Relaxed structures: Zr2SSe3

Superlattices of Zr2SSe3 and W2SSe3 were built with (0001) interfaces. Each has n planes of Zr and then n of W, and n was varied. Each stands free: its atoms and lattice relaxed, so the two kinds of layer share one in-plane lattice. The two pure crystals are given unstrained, in the same structure.

Zr2SSe3 (P-3m1), relaxed in rVV10:
{"group": "P-3m1", "cell": {"a": 3.704, "c": 25.39}, "sites": [["S", "2d", "1/3", "2/3", 0.6879], ["Se", "2d", "1/3", "2/3", 0.0605], ["Se", "2d", "1/3", "2/3", 0.1947], ["Se", "2d", "1/3", "2/3", 0.56], ["Zr", "2d", "1/3", "2/3", 0.3709], ["Zr", "2d", "1/3", "2/3", 0.8724]]}

W2SSe3 (P-3m1), relaxed in rVV10:
{"group": "P-3m1", "cell": {"a": 3.316, "c": 26.028}, "sites": [["S", "2d", "1/3", "2/3", 0.687], ["Se", "2d", "1/3", "2/3", 0.0616], ["Se", "2d", "1/3", "2/3", 0.193], ["Se", "2d", "1/3", "2/3", 0.5619], ["W", "2d", "1/3", "2/3", 0.372], ["W", "2d", "1/3", "2/3", 0.8727]]}
